Relaxed structures: Co3NiSi8

A uniaxial stress strained Co3NiSi8 along [110]. Positive strain is tensile. The atoms and the rest of the lattice relaxed, so that the only stress is the imposed one.

Co3NiSi8 (I4/mmm), -0.75% uniaxial strain along [110], relaxed in PBE:
{"group": "Fmmm", "cell": {"a": 7.533, "b": 7.591, "c": 10.803}, "sites": [["Co", "4a", 0, 0, 0], ["Co", "8f", 0.25, 0.25, 0.25], ["Ni", "4b", 0, 0, 0.5], ["Si", "16m", 0, 0.2479, 0.1256], ["Si", "16n", 0.2479, 0, 0.1267]]}

Co3NiSi8 (I4/mmm), +0.75% uniaxial strain along [110], relaxed in PBE:
{"group": "Fmmm", "cell": {"a": 7.591, "b": 7.647, "c": 10.704}, "sites": [["Co", "4a", 0, 0, 0], ["Co", "8f", 0.25, 0.25, 0.25], ["Ni", "4b", 0, 0, 0.5], ["Si", "16m", 0, 0.2477, 0.1256], ["Si", "16n", 0.2477, 0, 0.1266]]}

Co3NiSi8 (I4/mmm), +1.5% uniaxial strain along [110], relaxed in PBE:
{"group": "Fmmm", "cell": {"a": 7.59, "b": 7.704, "c": 10.656}, "sites": [["Co", "4a", 0, 0, 0], ["Co", "8f", 0.25, 0.25, 0.25], ["Ni", "4b", 0, 0, 0.5], ["Si", "16m", 0, 0.2476, 0.1251], ["Si", "16n", 0.2477, 0, 0.127]]}

Co3NiSi8 (I4/mmm), +1.5% uniaxial strain along [110], other dimensions held, relaxed in PBE:
{"group": "Fmmm", "cell": {"a": 7.59, "b": 7.704, "c": 10.753}, "sites": [["Co", "4a", 0, 0, 0], ["Co", "8f", 0.25, 0.25, 0.25], ["Ni", "4b", 0, 0, 0.5], ["Si", "16m", 0, 0.2477, 0.1251], ["Si", "16n", 0.2477, 0, 0.1271]]}
